Pb2Cd3Te5 (I-4m2)

The starting structure is that of CdTe (F-43m), with 2/5 of the Cd replaced by Pb in one ordered arrangement.

Method
Structure relaxed by PBEsol in the program VASP. Relaxed separately: the machine-learned potential SevenNet-l3i5.

Computing times, on virtual CPUs of a shared server
Method | k-points | One run
PBEsol (VASP) | 5×5×5 | 2.6 min on 2 CPUs
SevenNet-l3i5 | n/a | under 1 s on 1 CPU
One run is the wall time to compute the 10-atom cell from scratch, at fixed geometry with those k-points, plus any analysis of its bands, orbitals and charges, which differs between methods.

A machine-learned potential finds that this structure, once disturbed, distorts and gains at least 30 meV per atom. Spin-orbit coupling is left out of the properties listed below, though the crystal holds Pb and Te. In PBEsol, the valence edge lies off the points of symmetry and was only roughly located, which at times puts the hole mass 10% or more off.

Properties
Property | Method and value
Band gap (eV) | PBEsol gives 0.62
Formation energy (eV/atom) | PBEsol gives −0.247, SevenNet-l3i5 gives −0.365
Volume per atom (Å³) | PBEsol gives 38.65, SevenNet-l3i5 gives 40.83
Harmonic-mean electron mass (m_e) | PBEsol gives 1.428
Harmonic-mean hole mass (m_e) | PBEsol gives 0.61

In PBEsol the gap is indirect; the valence edge is mainly Te p; the conduction edge is mainly Pb p.

Stability
At 0 K, SevenNet-l3i5 finds a vibration that is very soft or unstable.

Structure
data_Pb2Cd3Te5
_symmetry_space_group_name_H-M 'I-4m2'
_symmetry_Int_Tables_number 119
_cell_length_a 4.682
_cell_length_b 4.682
_cell_length_c 35.273
_cell_angle_alpha 90
_cell_angle_beta 90
_cell_angle_gamma 90
loop_
_atom_site_label
_atom_site_fract_x
_atom_site_fract_y
_atom_site_fract_z
Cd1 0 0 0
Cd2 0 0 0.4105
Te1 0 0.5 0.1345
Te2 0.5 0 0.25
Te3 0.5 0 0.0448
Pb1 0 0 0.1924

Cd has 4 Te at 2.82 to 2.83 Å.